Computed properties of Sc4HfTiIn6 (I4/mmm)

Sc4HfTiIn6 was built from Sc2HfIn3 (P4/mmm) by replacing 50% of the Hf by Ti in an ordered pattern. Under r2SCAN, the cell relaxed in another spin state than its last run found. The relaxed state has a net moment of 0.8 μB per cell, against 3.3, and lies 0.026 eV per cell lower.

Structure relaxed by r2SCAN in our DFT code. Relaxed separately: the hybrid HSE06 (our DFT code) and PBEsol (our DFT code).

Computing times, on virtual CPUs of a shared AMD EPYC server
Method | k-points | One run
r2SCAN (our DFT code) | 7×7×7 | 1.9 min on 2 CPUs
PBEsol (our DFT code) | 7×7×7 | 2.1 min on 1 CPU
TPSS (VASP) | 7×7×7 | not given
HISS (our DFT code) | 7×7×7 | 2.3 min on 16 CPUs
HSE06 (our DFT code) | 7×7×7 | 1.9 min on 16 CPUs
PBEsol+DMFT (w2dynamics) | 8×8×8 | not given
One run is the wall time to compute the 12-atom cell from scratch, at fixed geometry with those k-points, plus any analysis of its bands, orbitals and charges, which differs between methods. DMFT's k-points and times are for primitive cells, which can have fewer atoms, and one run covers its bands and all the iterations of its loop.

r2SCAN tends to overstate a metal's moments. HSE06 tends to make a metal's bands too wide and its moments too large, so a GGA is often nearer to measurement. The density of states is a broadened average over interpolated bands, and can be 20% or more from the value at the Fermi level itself. The spins were started parallel, and another order may lie lower.

Property | Method and value
Formation energy (eV/atom) | r2SCAN gives −0.460, PBEsol gives −0.400
Spin moment per atom (μB) | r2SCAN gives 0.28, HSE06 gives 0.07, PBEsol gives 0.14
Volume per atom (Å³) | r2SCAN gives 21.58, PBEsol gives 20.84
Bulk modulus (GPa) | PBEsol gives 85
Density of states within 0.4 eV of E_F (states/eV per atom) | r2SCAN gives 0.58, HSE06 gives 0.41, PBEsol gives 0.77
Shear modulus (GPa) | PBEsol gives 49

It has no band gap in r2SCAN. It has none in HISS or HSE06 either. In VASP, PBEsol converged to another spin state. Dynamical mean-field theory (PBEsol+DMFT in w2dynamics; U = 3.7 eV and J = 0.57 eV on Ti d) describes the paramagnet at 600 K. Such results depend on U and J. The paramagnet is a Fermi liquid. It has a mass enhancement of 1.1 and no large unscreened d moment.

At 0 K, r2SCAN finds no imaginary vibration at the zone centre. Its r2SCAN energy of mixing from Sc2HfIn3 and Sc2TiIn3 in the P4/mmm structure is −9 meV/atom.

The crystal is tetragonal (I4/mmm). Its primitive cell in fractional coordinates:
a, b, c = 4.431, 4.431, 13.554 Å; α, β, γ = 99.41°, 99.41°, 90°
Sc 0.1662 0.1662 0.3323
Sc 0.665 0.665 0.33
Sc 0.335 0.335 0.67
Sc 0.8338 0.8338 0.6677
In 0.25 0.75 0.5
In 0.75 0.25 0.5
In 0.0811 0.5811 0.1622
In 0.5811 0.0811 0.1622
In 0.4189 0.9189 0.8378
In 0.9189 0.4189 0.8378
Ti 0 0 0
Hf 0.5 0.5 0